Computed properties of C6H6Br2N2O (P-1)

C6H6Br2N2O was modelled from C6H6I2N2O (P-1) by replacing I by Br.

How was it computed?
Structure relaxed by HSE06+D3 in the program VASP. Relaxed separately: r2SCAN+D3(BJ) (our DFT code).

Computing times, on virtual CPUs of a shared AMD EPYC server
Method | k-points | One run
HSE06+D3 (VASP) | 2×2×2 | not given
r2SCAN+D3(BJ) (our DFT code) | 3×3×3 | 86 s on 1 CPU
r2SCAN+D3(BJ)-ATM (our DFT code) | 3×3×3 | 33 s on 1 CPU
DD-RSH-CAM (VASP) | 2×2×2 | not given
One run is the wall time to compute the 34-atom cell from scratch, at fixed geometry with those k-points, plus any analysis of its bands, orbitals and charges, which differs between methods. One run of DD-RSH-CAM (VASP) leaves out the run for its permittivity. Semilocal runs correct the energies, forces and stresses of HSE06+D3 (VASP) for a coarse k-mesh, and a single run's time leaves them out.

The formation energy's elemental references include the Br2 molecule and diamond-cubic C. HSE06+D3 (VASP): In tests on layered crystals, this functional mostly had a layer's own lattice within 1%, but put the layers 2 to 3% too far apart. The HSE06+D3 k-mesh is coarse, which can put its gap about 0.05 eV off.

Where are the atoms?
The crystal is triclinic, P-1 (No. 2), with a = 7.533 Å, b = 7.701 Å, c = 7.770 Å, α = 71.1°, β = 80.8°, γ = 84.9°. Its sites are H 2i (0.105, 0.149, 0.859), 2i (0.007, 0.359, 0.571), 2i (0.705, 0.003, 0.708), 2i (0.630, 0.204, 0.407), 2i (0.852, 0.582, 0.045), 2i (0.308, 0.266, 0.069); C 2i (0.143, 0.122, 0.730), 2i (0.091, 0.239, 0.569), 2i (0.148, 0.199, 0.406), 2i (0.251, 0.039, 0.413), 2i (0.706, 0.075, 0.420), 2i (0.088, 0.328, 0.233); N 2i (0.758, 0.031, 0.267), 2i (0.184, 0.325, 0.074); O 2i (0.049, 0.573, 0.756); Br 2i (0.671, 0.201, 0.008), 2i (0.433, 0.613, 0.283).

What does the calculation predict?
Property | HSE06+D3 | r2SCAN+D3(BJ)
Band gap (eV) | 3.97 | 2.90
Formation energy (eV/atom) | n/a | −0.253
Volume per atom (Å³) | 12.37 | 11.79

In HSE06+D3 the valence edge is mainly Br p; the conduction edge is mainly Br p. The hybrid DD-RSH-CAM in the program VASP disagrees on the band gap, giving 5.39 eV. The machine-learned potential MACE-MPA-0+D3(BJ) has no result, as it relaxes the parent to another structure.

What is known of its stability?
At 0 K, rVV10 in our DFT code finds no imaginary vibration at the zone centre.